Trigonal In6AlN7 from first principles

In6AlN7 was derived from In6AlP7 (R3m; itself made from InP by substitution) by replacing P by N.

Method
We optimised the atoms and lattice with plane-wave r2SCAN in our DFT code, keeping the symmetry. We then ran G0W0@r2SCAN (VASP) on the result.

Computing times, on virtual CPUs of a shared AMD EPYC server
Method | k-points | One run
r2SCAN (our DFT code) | 8×8×8 | 1.9 min on 2 CPUs
HSE06 (our DFT code) | 4×4×4 | 77 s on 2 CPUs
B3LYP+SOC (our DFT code) | 4×4×4 | 3.6 min on 8 CPUs
G0W0@r2SCAN (VASP) | 3×3×3 | not given
One run is the wall time to compute the 14-atom cell from scratch, at fixed geometry with those k-points, plus any analysis of its bands, orbitals and charges, which differs between methods.

The G0W0@r2SCAN gap is rough, as its basis and k-mesh aren't fully converged. For the thermal conductivity, force constants were fitted to randomly displaced supercells, with k-meshes of their own, for the phonons' Boltzmann equation with three-phonon, four-phonon and isotope scattering. The crystal is perfect, ordered and at its 0 K volume, and conduction and scattering by electrons are left out. With r2SCAN or PBEsol, half of about 90 measured crystals came within a fifth and nine in ten within a factor of 2, not counting the softest and most anharmonic, for which no value is given. A random alloy can conduct several times less than an ordered one, and tens of times less if its masses differ widely. A learned potential lacks long-range dipole forces, and is typically 10 to 25% from DFT.

Structure
data_In6AlN7
_symmetry_space_group_name_H-M 'R3m'
_symmetry_Int_Tables_number 160
_cell_length_a 3.469
_cell_length_b 3.469
_cell_length_c 59.847
_cell_angle_alpha 90
_cell_angle_beta 90
_cell_angle_gamma 120
loop_
_atom_site_label
_atom_site_fract_x
_atom_site_fract_y
_atom_site_fract_z
Al1 0 0 0.5722
N1 0 0 0.0342
N2 0 0 0.7497
N3 0 0 0.4652
N4 0 0 0.1807
N5 0 0 0.8969
N6 0 0 0.6033
N7 0 0 0.3188
In1 0 0 0.9982
In2 0 0 0.7137
In3 0 0 0.4292
In4 0 0 0.1447
In5 0 0 0.8603
In6 0 0 0.2828

Properties
Method | Band gap (eV) | Formation energy (eV/atom) | Volume per atom (Å³) | Mean lattice thermal conductivity at 300 K (W/(m K))
r2SCAN | 0.16 | −0.243 | 14.85 | 47.4
G0W0@r2SCAN | 0.42 | n/a | n/a | n/a

The r2SCAN gap is so narrow that the bands may be crossed or inverted. In Quantum ESPRESSO, PBEsol gives a formation energy of −0.186 eV/atom (while in our DFT code it gives −0.143 eV/atom). The hybrid B3LYP+SOC in our DFT code disagrees on the band gap, giving 1.18 eV. The hybrid HSE06 in our DFT code disagrees on the band gap, giving 0.80 eV.

Stability
At 0 K, r2SCAN finds no imaginary vibration at the zone centre.